Orthorhombic W3ReSe4Te4 from first principles

The starting structure is that of WSe2 (P6_3/mmc), with 1/2 of the Se replaced by Te and 1/4 of the W replaced by Re in one ordered arrangement.

rVV10: plane-wave DFT (our DFT code), gave the structure
r2SCAN+D3(BJ): meta-GGA DFT (our DFT code), relaxed for itself
HISS: hybrid DFT (our DFT code), at the rVV10 geometry
HSE06+D3(BJ): hybrid DFT (our DFT code), relaxed for itself

Computing times, on virtual CPUs of a shared AMD EPYC server
Method | k-points | One run
rVV10 (our DFT code) | 9×9×9 | 1.9 min on 4 CPUs
MS-B86bl (VASP) | 9×9×9 | not given
r2SCAN+D3(BJ) (our DFT code) | 9×9×9 | 2.2 min on 2 CPUs
HISS (our DFT code) | 9×9×9 | 3.5 min on 16 CPUs
HSE06+D3(BJ) (our DFT code) | 9×9×9 | 2.9 min on 16 CPUs
One run is the wall time to compute the 12-atom cell from scratch, at fixed geometry with those k-points, plus any analysis of its bands, orbitals and charges, which differs between methods.

HSE06+D3(BJ) (our DFT code): In tests on layered crystals, this functional made a layer's own lattice about 1% too small, and put the layers about 3% too close. HISS tends to make a metal's bands too wide and its moments too large, so a GGA is often nearer to measurement. HSE06+D3(BJ) tends to make a metal's bands too wide and its moments too large, so a GGA is often nearer to measurement. HISS is a doubly range-separated hybrid on PBE, with exact exchange only at middle range. The density of states is a broadened average over interpolated bands, and can be 20% or more from the value at the Fermi level itself. The geometry comes from the rVV10 functional, which tends to make lattice constants too large, by up to about 3%.

The crystal is orthorhombic (Imm2). Its primitive cell in extended XYZ format, in Å:
12
Lattice="-3.4344 0 0 0 0 -6.0622 1.7172 -13.895 -3.0311" pbc="T T T"
Se 0 -12.09 -4.09
Se -1.717 -1.805 -1.059
Se 0 -8.583 -2.002
Se -1.717 -5.312 -5.033
Te 0 -5.046 -1.988
Te -1.717 -12.185 -7.076
Te 0 -1.71 -4.045
Te -1.717 -8.849 -5.019
W 0 0 -1.777
W -1.717 -6.952 -7.037
W 0 -6.943 -4.006
Re -1.717 0 -5.365

At 0 K, r2SCAN+D3(BJ) finds no imaginary vibration at the zone centre.

Formation energy (eV/atom): rVV10 gives −0.140, r2SCAN+D3(BJ) gives −0.267, HSE06+D3(BJ) gives −0.295
Bulk modulus (GPa): r2SCAN+D3(BJ) gives 43
Density of states within 0.4 eV of E_F (states/eV per atom): rVV10 gives 0.22, r2SCAN+D3(BJ) gives 0.20, HISS gives 0.17, HSE06+D3(BJ) gives 0.16
Shear modulus (GPa): r2SCAN+D3(BJ) gives 30